Relaxed structures: Ca3Ag4In2

A uniaxial stress strained Ca3Ag4In2 along [100]. Positive strain is tensile. Indices refer to the conventional cell of the ordered crystal (C2/m). The atoms and the rest of the lattice relaxed, so that the only stress is the imposed one.

Ca3Ag4In2 (C2/m), relaxed in PBEsol (VASP):
{"group": "C2/m", "cell": {"a": 11.14, "b": 4.736, "c": 8.978, "beta": 115.73}, "sites": [["Ag", "4i", 0.0773, 0, 0.4123], ["Ag", "4i", 0.2301, 0.5, 0.0668], ["Ca", "2a", 0, 0, 0], ["Ca", "4i", 0.1434, 0.5, 0.6903], ["In", "4i", 0.1533, 0.5, 0.3211]]}

Ca3Ag4In2 (C2/m), -2.4% uniaxial strain along [100], relaxed in r2SCAN (VASP):
{"group": "C2/m", "cell": {"a": 11.024, "b": 4.819, "c": 9.094, "beta": 114.48}, "sites": [["Ag", "4i", 0.081, 0, 0.414], ["Ag", "4i", 0.2291, 0.5, 0.0649], ["Ca", "2a", 0, 0, 0], ["Ca", "4i", 0.1454, 0.5, 0.6901], ["In", "4i", 0.1514, 0.5, 0.319]]}

Ca3Ag4In2 (C2/m), -2.4% uniaxial strain along [100], relaxed in PBEsol (VASP):
{"group": "C2/m", "cell": {"a": 10.873, "b": 4.782, "c": 8.994, "beta": 115.25}, "sites": [["Ag", "4i", 0.0765, 0, 0.4092], ["Ag", "4i", 0.2311, 0.5, 0.0662], ["Ca", "2a", 0, 0, 0], ["Ca", "4i", 0.1452, 0.5, 0.6899], ["In", "4i", 0.1531, 0.5, 0.32]]}

Ca3Ag4In2 (C2/m), -1.2% uniaxial strain along [100], relaxed in r2SCAN (VASP):
{"group": "C2/m", "cell": {"a": 11.16, "b": 4.796, "c": 9.09, "beta": 114.86}, "sites": [["Ag", "4i", 0.081, 0, 0.4152], ["Ag", "4i", 0.2289, 0.5, 0.0655], ["Ca", "2a", 0, 0, 0], ["Ca", "4i", 0.1443, 0.5, 0.6904], ["In", "4i", 0.1517, 0.5, 0.3197]]}

Ca3Ag4In2 (C2/m), -1.2% uniaxial strain along [100], relaxed in PBEsol (VASP):
{"group": "C2/m", "cell": {"a": 11.007, "b": 4.76, "c": 8.982, "beta": 115.45}, "sites": [["Ag", "4i", 0.0771, 0, 0.411], ["Ag", "4i", 0.2306, 0.5, 0.0665], ["Ca", "2a", 0, 0, 0], ["Ca", "4i", 0.1444, 0.5, 0.6901], ["In", "4i", 0.153, 0.5, 0.3203]]}

Ca3Ag4In2 (C2/m), +1.2% uniaxial strain along [100], relaxed in r2SCAN (VASP):
{"group": "C2/m", "cell": {"a": 11.431, "b": 4.745, "c": 9.091, "beta": 115.55}, "sites": [["Ag", "4i", 0.0803, 0, 0.417], ["Ag", "4i", 0.2279, 0.5, 0.0664], ["Ca", "2a", 0, 0, 0], ["Ca", "4i", 0.1421, 0.5, 0.6911], ["In", "4i", 0.1529, 0.5, 0.3215]]}

Ca3Ag4In2 (C2/m), +1.2% uniaxial strain along [100], relaxed in PBEsol (VASP):
{"group": "C2/m", "cell": {"a": 11.274, "b": 4.71, "c": 8.979, "beta": 116.05}, "sites": [["Ag", "4i", 0.0769, 0, 0.4133], ["Ag", "4i", 0.2294, 0.5, 0.0672], ["Ca", "2a", 0, 0, 0], ["Ca", "4i", 0.1423, 0.5, 0.6906], ["In", "4i", 0.154, 0.5, 0.3222]]}

Ca3Ag4In2 (C2/m), +2.4% uniaxial strain along [100], relaxed in r2SCAN (VASP):
{"group": "C2/m", "cell": {"a": 11.566, "b": 4.713, "c": 9.103, "beta": 115.89}, "sites": [["Ag", "4i", 0.0797, 0, 0.4177], ["Ag", "4i", 0.227, 0.5, 0.0665], ["Ca", "2a", 0, 0, 0], ["Ca", "4i", 0.1411, 0.5, 0.6913], ["In", "4i", 0.1535, 0.5, 0.3222]]}

Ca3Ag4In2 (C2/m), +2.4% uniaxial strain along [100], relaxed in PBEsol (VASP):
{"group": "C2/m", "cell": {"a": 11.408, "b": 4.679, "c": 8.986, "beta": 116.39}, "sites": [["Ag", "4i", 0.0763, 0, 0.414], ["Ag", "4i", 0.2287, 0.5, 0.0675], ["Ca", "2a", 0, 0, 0], ["Ca", "4i", 0.1413, 0.5, 0.6909], ["In", "4i", 0.1549, 0.5, 0.3234]]}

Ca3Ag4In2 (C2/m), +2.4% uniaxial strain along [100], other dimensions held, relaxed in r2SCAN (VASP):
{"group": "C2/m", "cell": {"a": 11.566, "b": 4.771, "c": 9.129, "beta": 115.73}, "sites": [["Ag", "4i", 0.0807, 0, 0.418], ["Ag", "4i", 0.2281, 0.5, 0.0668], ["Ca", "2a", 0, 0, 0], ["Ca", "4i", 0.1415, 0.5, 0.6915], ["In", "4i", 0.1535, 0.5, 0.3226]]}

Ca3Ag4In2 (C2/m), +2.4% uniaxial strain along [100], other dimensions held, relaxed in PBEsol (VASP):
{"group": "C2/m", "cell": {"a": 11.408, "b": 4.736, "c": 9.019, "beta": 116.26}, "sites": [["Ag", "4i", 0.0773, 0, 0.4143], ["Ag", "4i", 0.2298, 0.5, 0.0678], ["Ca", "2a", 0, 0, 0], ["Ca", "4i", 0.1416, 0.5, 0.6911], ["In", "4i", 0.1549, 0.5, 0.3235]]}
